Relaxed structures: VSeO4

In VSeO4, the spins of the V atoms were started parallel, alternating in sign from one plane of V to the next, or absent. Indices refer to the conventional cell of the ordered crystal (P21/c). The atoms, the lattice and the sizes of the moments relaxed in each state.

VSeO4 (P21/c), spins ferromagnetic, relaxed in r2SCAN (doubtful):
{"group": "P2_1/c", "cell": {"a": 3.97, "b": 9.805, "c": 8.051, "beta": 98.7}, "sites": [["O", "4e", 0.0162, 0.129, 0.5036], ["O", "4e", 0.1109, 0.1154, 0.8936], ["O", "4e", 0.1241, 0.6642, 0.3256], ["O", "4e", 0.4348, 0.506, 0.805], ["Se", "4e", 0.1891, 0.7093, 0.531], ["V", "4e", 0.0299, 0.0039, 0.3054]]}

VSeO4 (P21/c), spins ferromagnetic, relaxed in PBEsol:
{"group": "P2_1/c", "cell": {"a": 3.935, "b": 9.817, "c": 7.966, "beta": 99.6}, "sites": [["O", "4e", 0.0147, 0.1272, 0.5035], ["O", "4e", 0.126, 0.1142, 0.8965], ["O", "4e", 0.1309, 0.6651, 0.3251], ["O", "4e", 0.4314, 0.5066, 0.8021], ["Se", "4e", 0.1893, 0.7084, 0.5364], ["V", "4e", 0.0216, 0.0043, 0.3045]]}

VSeO4 (P21/c), spins alternating (010) planes, relaxed in r2SCAN (doubtful):
{"group": "P2_1/c", "cell": {"a": 3.972, "b": 9.805, "c": 8.049, "beta": 98.71}, "sites": [["O", "4e", 0.0654, 0.5062, 0.6951], ["O", "4e", 0.3758, 0.6642, 0.1744], ["O", "4e", 0.3889, 0.1153, 0.6062], ["O", "4e", 0.484, 0.129, 0.9965], ["Se", "4e", 0.311, 0.7092, 0.9689], ["V", "4e", 0.4701, 0.0038, 0.1947]]}

VSeO4 (P21/c), spins alternating (010) planes, relaxed in PBEsol:
{"group": "P2_1/c", "cell": {"a": 3.935, "b": 9.818, "c": 7.964, "beta": 99.59}, "sites": [["O", "4e", 0.0687, 0.5068, 0.198], ["O", "4e", 0.3691, 0.6652, 0.675], ["O", "4e", 0.3737, 0.1138, 0.103], ["O", "4e", 0.4858, 0.127, 0.4968], ["Se", "4e", 0.3109, 0.7082, 0.4637], ["V", "4e", 0.4785, 0.0041, 0.6954]]}

VSeO4 (P21/c), no spin, relaxed in r2SCAN (doubtful):
{"group": "P2_1/c", "cell": {"a": 3.926, "b": 10.083, "c": 7.748, "beta": 97.21}, "sites": [["O", "4e", 0.0267, 0.1421, 0.5071], ["O", "4e", 0.1128, 0.109, 0.8836], ["O", "4e", 0.1322, 0.6556, 0.3211], ["O", "4e", 0.4273, 0.504, 0.8229], ["Se", "4e", 0.1884, 0.6989, 0.5326], ["V", "4e", 0.0195, 0.0042, 0.3291]]}

VSeO4 (P21/c), no spin, relaxed in PBEsol:
{"group": "P2_1/c", "cell": {"a": 3.889, "b": 10.11, "c": 7.673, "beta": 98.49}, "sites": [["O", "4e", 0.0251, 0.1403, 0.5071], ["O", "4e", 0.1296, 0.1069, 0.8877], ["O", "4e", 0.1414, 0.657, 0.3214], ["O", "4e", 0.4251, 0.5039, 0.8205], ["Se", "4e", 0.1875, 0.6974, 0.5386], ["V", "4e", 0.0116, 0.0049, 0.3285]]}
